Computed properties of SrMgCuZn (R3m)

SrMgCuZn was derived from SrMgAgZn (R3m) by replacing Ag by Cu.

Method
Our DFT code relaxed the cell in r2SCAN, with our DFT code's soft PAW datasets, plane waves to 500 eV, Gaussian smearing of 0.1 eV. A copy was also relaxed with the hybrid HSE06 (our DFT code).

Computing times, on virtual CPUs of a shared AMD EPYC server
Method | k-points | One run
r2SCAN (our DFT code) | 9×9×9 | 47 s on 1 CPU
r2SCAN+SOC (our DFT code) | 9×9×9 | 2.3 min on 1 CPU
HSE06 (our DFT code) | 7×7×7 | 44 s on 4 CPUs
One run is the wall time to compute the 4-atom cell from scratch, at fixed geometry with those k-points, plus any analysis of its bands, orbitals and charges, which differs between methods.

The plasma energy is the unscreened one, from the bands' slopes on the Fermi surface, which was sampled on a fine grid of its own, and not on the k-mesh. It is not the plasmon's energy, which is shifted by transitions between bands. Among metals that have been measured, Drude fits to optical data mostly come within 10% of such values for simple and noble metals. They are up to about 40% lower for transition metals and their compounds, and lower still for strongly correlated ones. The mean over directions is a root mean square. The resistivity is only the part that phonons cause in a perfect, ordered crystal, by the Boltzmann equation with harmonic phonons and no thermal expansion. In tests, half of 74 compounds measured 1.1 to 2 times r2SCAN's value, or 1.2 to 2.1 times PBEsol's, in part from their defects. A quarter measured more, carbides often several times as much, and a few about a third less than was computed. The mean over directions is the inverse of the mean conductivity, and is near a polycrystal's value. HSE06 tends to make a metal's bands too wide and its moments too large, so a GGA is often nearer to measurement.

Structure
The crystal is trigonal (R3m). Its primitive cell in POSCAR format:
SrMgCuZn
1.0
2.2654 3.9238 0
-2.2654 3.9238 0
0 -2.6159 5.4507
Mg Zn Sr Cu
1 1 1 1
Direct
0.5064 0.5064 0.5192
0.8078 0.8078 0.4236
0.0005 0.0005 0.0015
0.1857 0.1857 0.557

Properties
Formation energy (eV/atom): r2SCAN gives −0.120, HSE06 gives −0.116
Volume per atom (Å³): r2SCAN gives 24.23, HSE06 gives 25.11
Resistivity from phonons at 300 K (mean over directions), in μΩ cm: r2SCAN gives 13.5
Drude plasma energy (mean over directions), in eV: r2SCAN gives 5.50

It has no band gap in r2SCAN. It has none in HSE06 either. mBEEF in the program VASP has no result, as its relaxation didn't settle in 14 steps.

Stability
At 0 K, r2SCAN finds no imaginary vibration in a supercell of 108 atoms.